Relaxed structures: Na2UI6

Sheets with different numbers of (0001) layers were taken from layered Na2UI6, stacked as in the bulk. Each sheet stands free in vacuum, and its atoms and in-plane lattice relaxed.

Na2UI6 (R-3), spin-polarized, relaxed in rVV10 (doubtful: the run may have ended in a false, metastable or unconverged electronic or spin state):
{"group": "R-3", "cell": {"a": 7.715, "c": 20.681}, "sites": [["I", "18f", 0.0064, 0.3219, 0.0877], ["Na", "6c", 0, 0, 0.3304], ["U", "3a", 0, 0, 0]]}

Na2UI6 (R-3), spin-polarized, relaxed in LDA+U (doubtful: the run may have ended in a false, metastable or unconverged electronic or spin state):
{"group": "R-3", "cell": {"a": 7.486, "c": 20.267}, "sites": [["I", "18f", 0.0072, 0.3481, 0.7551], ["Na", "6c", 0, 0, 0.3302], ["U", "3a", 0, 0, 0]]}

Na2UI6 (R-3), spin-polarized, relaxed in r2SCAN+D3(BJ) (doubtful: the run may have ended in a false, metastable or unconverged electronic or spin state):
{"group": "R-3", "cell": {"a": 7.74, "c": 20.801}, "sites": [["I", "18f", 0.0039, 0.6841, 0.085], ["Na", "6c", 0, 0, 0.3317], ["U", "3a", 0, 0, 0]]}

A sheet of Na2UI6 (R-3), 1 layer, spin-polarized, relaxed in rVV10:
9
Lattice="7.7116 0 0 -3.8558 6.6784 0 0 0 16.6257" pbc="T T F"
I -1.22 2.132 6.494
I 2.62 4.556 6.494
I -1.4 6.669 6.494
U 0 0 8.313
Na 3.856 2.226 8.298
Na 0 4.452 8.328
I 5.256 0.009 10.132
I 1.236 2.122 10.132
I 5.076 4.547 10.132

A sheet of Na2UI6 (R-3), 1 layer, spin-polarized, relaxed in LDA+U:
9
Lattice="7.4954 0 0 -3.7477 6.4912 0 0 0 16.6257" pbc="T T F"
I -1.194 2.088 6.535
I 2.536 4.413 6.535
I -1.342 6.481 6.535
U 0 0 8.313
Na 3.748 2.164 8.298
Na 0 4.327 8.327
I 5.09 0.01 10.091
I 1.212 2.078 10.091
I 4.942 4.403 10.091

A sheet of Na2UI6 (R-3), 1 layer, spin-polarized, relaxed in r2SCAN+D3(BJ):
9
Lattice="7.7239 0 0 -3.862 6.6891 0 0 0 16.6257" pbc="T T F"
I -1.216 2.116 6.521
I 2.638 4.578 6.521
I -1.421 6.684 6.521
U 0 0 8.313
Na 3.862 2.23 8.305
Na 0 4.459 8.321
I 5.283 0.005 10.105
I 1.224 2.111 10.105
I 5.078 4.573 10.105

A sheet of Na2UI6 (R-3), 2 layers, spin-polarized, relaxed in rVV10:
18
Lattice="7.707 0 0 -3.8535 6.6745 0 0 0 23.5195" pbc="T T F"
I -1.211 2.143 6.48
I 2.603 4.554 6.48
I -1.392 6.652 6.48
U 0 0 8.289
Na 3.854 2.225 8.267
Na 0 4.45 8.343
I 5.258 0.03 10.118
I 1.251 2.106 10.118
I 5.052 4.538 10.118
I -1.251 2.344 13.402
I 2.449 4.42 13.402
I -1.198 6.586 13.402
Na 0 0 15.177
U 0 4.45 15.23
Na 3.854 2.225 15.253
I 1.211 2.307 17.039
I -2.462 4.472 17.039
I 1.25 6.57 17.039

A sheet of Na2UI6 (R-3), 2 layers, spin-polarized, relaxed in LDA+U:
18
Lattice="7.5019 0 0 -3.7509 6.4968 0 0 0 23.5195" pbc="T T F"
I -1.187 2.102 6.611
I 2.524 4.418 6.611
I -1.337 6.474 6.611
U 0 0 8.377
Na 3.751 2.166 8.361
Na 0 4.331 8.43
I 5.108 0.029 10.172
I 1.222 2.058 10.172
I 4.923 4.41 10.172
I -1.222 2.273 13.347
I 2.393 4.303 13.347
I -1.172 6.418 13.347
Na 0 0 15.089
U 0 4.331 15.142
Na 3.751 2.166 15.158
I 1.187 2.23 16.908
I -2.414 4.354 16.908
I 1.226 6.41 16.908

A sheet of Na2UI6 (R-3), 2 layers, spin-polarized, relaxed in r2SCAN+D3(BJ):
18
Lattice="7.7112 0 0 -3.8556 6.6781 0 0 0 23.5195" pbc="T T F"
I -1.208 2.125 6.468
I 2.619 4.57 6.468
I -1.412 6.662 6.468
Na 3.856 2.226 8.242
U 0 0 8.252
Na 0 4.452 8.296
I 5.277 0.023 10.049
I 1.237 2.097 10.049
I 5.053 4.558 10.049
I -1.237 2.356 13.47
I 2.434 4.429 13.47
I -1.197 6.572 13.47
Na 0 0 15.223
Na 3.856 2.226 15.277
U 0 4.452 15.268
I 1.208 2.327 17.051
I -2.444 4.468 17.051
I 1.236 6.56 17.051
